Relaxed structures: HfTiSi2

The outermost plane of Ti on both faces of a (100) film of HfTiSi2 was replaced by Zr, Nb or Ta. The film has 16 atoms in its cell. They relaxed, at the in-plane lattice that an earlier step gave it.

A (100) film of HfTiSi2, about 7 Å thick (on the ordered crystal's own axes), relaxed in PBEsol (Quantum ESPRESSO):
16
Lattice="6.6411 0 0 0 5.0983 0 0 0 18.53" pbc="T T F"
Si 1.801 0.551 6.413
Si 5.306 2.016 6.411
Hf 2.795 3.125 6.636
Ti 6.111 4.525 6.697
Hf 3.804 0.632 8.29
Ti 0.477 1.912 8.294
Si 4.767 3.259 8.364
Si 1.291 4.372 8.368
Si 1.875 0.71 10.166
Si 5.35 1.823 10.162
Hf 2.837 3.181 10.24
Ti 6.165 4.461 10.236
Ti 0.53 1.976 11.833
Hf 3.847 0.576 11.894
Si 4.84 3.1 12.117
Si 1.335 4.565 12.119

A (100) film of HfTiSi2, about 7 Å thick (on the ordered crystal's own axes), with Zr for the outermost Ti, relaxed in PBEsol (Quantum ESPRESSO):
16
Lattice="6.6411 0 0 0 5.0983 0 0 0 18.7081" pbc="T T F"
Si 1.904 0.587 6.501
Si 5.24 1.958 6.495
Zr 6.122 4.498 6.56
Hf 2.801 3.15 6.739
Hf 3.811 0.626 8.419
Ti 0.485 1.923 8.371
Si 1.275 4.395 8.449
Si 4.787 3.256 8.451
Si 1.855 0.707 10.257
Si 5.366 1.846 10.259
Hf 2.83 3.175 10.289
Ti 6.156 4.472 10.337
Hf 3.84 0.601 11.969
Zr 0.519 1.949 12.149
Si 4.737 3.136 12.207
Si 1.401 4.507 12.213

A (100) film of HfTiSi2, about 7 Å thick (on the ordered crystal's own axes), with Nb for the outermost Ti, relaxed in PBEsol (Quantum ESPRESSO):
16
Lattice="6.6411 0 0 0 5.0983 0 0 0 18.7081" pbc="T T F"
Si 1.793 0.584 6.486
Si 5.348 1.983 6.463
Hf 2.798 3.14 6.705
Nb 6.12 4.503 6.802
Hf 3.831 0.63 8.367
Ti 0.476 1.934 8.394
Si 4.743 3.234 8.452
Si 1.321 4.385 8.46
Si 5.32 1.836 10.249
Si 1.898 0.685 10.256
Hf 2.81 3.179 10.341
Ti 6.165 4.483 10.314
Nb 0.521 1.954 11.906
Hf 3.843 0.591 12.003
Si 4.848 3.133 12.222
Si 1.294 4.532 12.245

A (100) film of HfTiSi2, about 7 Å thick (on the ordered crystal's own axes), with Ta for the outermost Ti, relaxed in PBEsol (Quantum ESPRESSO):
16
Lattice="6.6411 0 0 0 5.0983 0 0 0 18.7081" pbc="T T F"
Si 1.775 0.584 6.479
Si 5.358 1.99 6.451
Hf 2.798 3.145 6.695
Ta 6.116 4.507 6.836
Hf 3.825 0.628 8.35
Ti 0.472 1.933 8.393
Si 4.728 3.229 8.458
Si 1.336 4.377 8.468
Si 5.305 1.828 10.241
Si 1.913 0.679 10.25
Ti 6.169 4.482 10.315
Hf 2.816 3.178 10.358
Ta 0.525 1.958 11.873
Hf 3.843 0.596 12.013
Si 4.866 3.133 12.229
Si 1.284 4.539 12.258
